Relaxed structures: Zn4TeSe3

In Zn4TeSe3, a fraction x of the Se atoms was replaced by O. Every composition used one cell of 8 atoms with 3 of these sites, and the atoms and the lattice relaxed.

Zn4TeSe3 (P-43m), relaxed in TPSS (VASP):
{"group": "P-43m", "cell": {"a": 5.828}, "sites": [["Se", "3d", 0, 0, 0.5], ["Te", "1b", 0.5, 0.5, 0.5], ["Zn", "4e", 0.2415, 0.2415, 0.7585]]}

Zn4TeSe2O (P-42m), relaxed in TPSS (VASP):
{"group": "P-42m", "cell": {"a": 5.52, "c": 5.582}, "sites": [["O", "1b", 0.5, 0.5, 0.5], ["Se", "2e", 0, 0.5, 0], ["Te", "1c", 0, 0, 0.5], ["Zn", "4n", 0.2888, 0.2888, 0.7281]]}

Zn4TeO3 (P-43m), relaxed in PBE (VASP):
{"group": "P-43m", "cell": {"a": 5.02}, "sites": [["O", "3d", 0, 0, 0.5], ["Te", "1b", 0.5, 0.5, 0.5], ["Zn", "4e", 0.2137, 0.2137, 0.7863]]}
